Relaxed structures: Ni4Si

Films of Ni4Si with (110) faces were cut to different thicknesses. Each has the bulk's composition, and bare surfaces. The in-plane lattice was held at the bulk's, and all atoms relaxed.

Ni4Si (I4/m), relaxed in r2SCAN+rVV10:
{"group": "I4/m", "cell": {"a": 5.41, "c": 3.531}, "sites": [["Ni", "8h", 0.1027, 0.6994, 0.5], ["Si", "2a", 0, 0, 0]]}

The (110) surface of Ni4Si (I4/m), 3.8 Å film, relaxed in r2SCAN:
5
Lattice="3.5432 0 0 -1.7716 3.8353 0 0 0 16.0918" pbc="T T F"
Ni 0 0.62 6.722
Ni 1.772 2.176 7.246
Si 1.772 0 8.046
Ni 0 1.659 8.846
Ni 1.772 3.215 9.369

The (110) surface of Ni4Si (I4/m), 3.8 Å film, relaxed in PBEsol:
5
Lattice="3.533 0 0 -1.7665 3.8335 0 0 0 16.0918" pbc="T T F"
Ni 0 0.63 6.714
Ni 1.767 2.182 7.246
Si 1.767 0 8.046
Ni 0 1.651 8.846
Ni 1.767 3.203 9.378

The (110) surface of Ni4Si (I4/m), 3.8 Å film, relaxed in r2SCAN+rVV10:
5
Lattice="3.5313 0 0 -1.7657 3.8258 0 0 0 16.0918" pbc="T T F"
Ni 0 0.628 6.712
Ni 1.766 2.18 7.249
Si 1.766 0 8.046
Ni 0 1.646 8.843
Ni 1.766 3.198 9.38

The (110) surface of Ni4Si (I4/m), 7.7 Å film, relaxed in r2SCAN:
10
Lattice="3.5432 0 0 -1.7716 3.8353 0 0 0 19.9254" pbc="T T F"
Ni 0 0.672 6.687
Ni 1.772 2.24 7.287
Si 0 3.798 8.042
Ni 0 1.575 8.819
Ni 1.772 3.089 9.596
Ni 1.772 0.746 10.329
Ni 0 2.26 11.106
Si 0 0.037 11.883
Ni 1.772 1.595 12.638
Ni 0 3.163 13.238

The (110) surface of Ni4Si (I4/m), 7.7 Å film, relaxed in PBEsol:
10
Lattice="3.533 0 0 -1.7665 3.8335 0 0 0 19.9254" pbc="T T F"
Ni 0 0.675 6.685
Ni 1.767 2.24 7.284
Si 0 3.794 8.04
Ni 0 1.573 8.82
Ni 1.767 3.085 9.596
Ni 1.767 0.749 10.329
Ni 0 2.261 11.105
Si 0 0.04 11.885
Ni 1.767 1.594 12.641
Ni 0 3.159 13.24

The (110) surface of Ni4Si (I4/m), 7.7 Å film, relaxed in r2SCAN+rVV10:
10
Lattice="3.5313 0 0 -1.7657 3.8258 0 0 0 19.9254" pbc="T T F"
Ni 0 0.686 6.682
Ni 1.766 2.248 7.291
Si 0 3.794 8.042
Ni 0 1.571 8.821
Ni 1.766 3.08 9.598
Ni 1.766 0.745 10.327
Ni 0 2.255 11.105
Si 0 0.031 11.884
Ni 1.766 1.578 12.635
Ni 0 3.14 13.243

The (110) surface of Ni4Si (I4/m), 11.5 Å film, relaxed in r2SCAN:
15
Lattice="3.5432 0 0 -1.7716 3.8353 0 0 0 23.7589" pbc="T T F"
Ni 0 0.681 6.675
Ni 1.772 2.255 7.293
Si 0 3.803 8.02
Ni 0 1.586 8.818
Ni 1.772 3.095 9.596
Ni 1.772 0.763 10.32
Ni 0 2.3 11.129
Si 0 0 11.879
Ni 1.772 1.536 12.63
Ni 0 3.072 13.439
Ni 0 0.74 14.163
Ni 1.772 2.249 14.941
Si 1.772 0.032 15.739
Ni 0 1.58 16.466
Ni 1.772 3.154 17.084

The (110) surface of Ni4Si (I4/m), 11.5 Å film, relaxed in PBEsol:
15
Lattice="3.533 0 0 -1.7665 3.8335 0 0 0 23.7589" pbc="T T F"
Ni 0 0.683 6.676
Ni 1.767 2.252 7.29
Si 0 3.798 8.021
Ni 0 1.584 8.822
Ni 1.767 3.09 9.596
Ni 1.767 0.764 10.321
Ni 0 2.299 11.127
Si 0 0 11.879
Ni 1.767 1.535 12.631
Ni 0 3.07 13.437
Ni 0 0.744 14.163
Ni 1.767 2.25 14.937
Si 1.767 0.035 15.738
Ni 0 1.581 16.469
Ni 1.767 3.151 17.083

The (110) surface of Ni4Si (I4/m), 11.5 Å film, relaxed in r2SCAN+rVV10:
15
Lattice="3.5313 0 0 -1.7657 3.8258 0 0 0 23.7589" pbc="T T F"
Ni 0 0.694 6.674
Ni 1.766 2.262 7.3
Si 0 3.799 8.025
Ni 0 1.582 8.824
Ni 1.766 3.088 9.602
Ni 1.766 0.763 10.324
Ni 0 2.295 11.129
Si 0 0 11.879
Ni 1.766 1.531 12.63
Ni 0 3.062 13.435
Ni 0 0.738 14.157
Ni 1.766 2.244 14.935
Si 1.766 0.026 15.734
Ni 0 1.564 16.459
Ni 1.766 3.132 17.085

The (110) surface of Ni4Si (I4/m), 15.3 Å film, relaxed in r2SCAN:
20
Lattice="3.5432 0 0 -1.7716 3.8353 0 0 0 27.5925" pbc="T T F"
Ni 0 0.669 6.685
Ni 1.772 2.239 7.289
Si 0 3.793 8.03
Ni 0 1.58 8.823
Ni 1.772 3.086 9.589
Ni 1.772 0.755 10.324
Ni 0 2.291 11.128
Si 1.772 3.831 11.868
Ni 1.772 1.542 12.637
Ni 0 3.075 13.429
Ni 0 0.76 14.164
Ni 1.772 2.293 14.956
Si 1.772 0.005 15.724
Ni 0 1.544 16.464
Ni 1.772 3.081 17.269
Ni 1.772 0.749 18.003
Ni 0 2.255 18.77
Si 0 0.042 19.563
Ni 1.772 1.596 20.304
Ni 0 3.166 20.907

The (110) surface of Ni4Si (I4/m), 15.3 Å film, relaxed in PBEsol:
20
Lattice="3.533 0 0 -1.7665 3.8335 0 0 0 27.5925" pbc="T T F"
Ni 0 0.672 6.686
Ni 1.767 2.239 7.287
Si 0 3.789 8.03
Ni 0 1.578 8.827
Ni 1.767 3.081 9.59
Ni 1.767 0.756 10.325
Ni 0 2.291 11.128
Si 1.767 3.829 11.87
Ni 1.767 1.541 12.639
Ni 0 3.072 13.428
Ni 0 0.761 14.164
Ni 1.767 2.292 14.954
Si 1.767 0.004 15.723
Ni 0 1.543 16.464
Ni 1.767 3.078 17.267
Ni 1.767 0.752 18.003
Ni 0 2.256 18.765
Si 0 0.044 19.563
Ni 1.767 1.595 20.306
Ni 0 3.162 20.907

The (110) surface of Ni4Si (I4/m), 15.3 Å film, relaxed in r2SCAN+rVV10:
20
Lattice="3.5313 0 0 -1.7657 3.8258 0 0 0 27.5925" pbc="T T F"
Ni 0 0.681 6.688
Ni 1.766 2.246 7.3
Si 0 3.789 8.039
Ni 0 1.575 8.833
Ni 1.766 3.079 9.6
Ni 1.766 0.755 10.332
Ni 0 2.286 11.133
Si 1.766 3.822 11.874
Ni 1.766 1.538 12.64
Ni 0 3.067 13.429
Ni 0 0.759 14.164
Ni 1.766 2.288 14.952
Si 1.766 0.004 15.719
Ni 0 1.539 16.459
Ni 1.766 3.071 17.26
Ni 1.766 0.747 17.993
Ni 0 2.25 18.76
Si 0 0.037 19.553
Ni 1.766 1.58 20.292
Ni 0 3.145 20.904
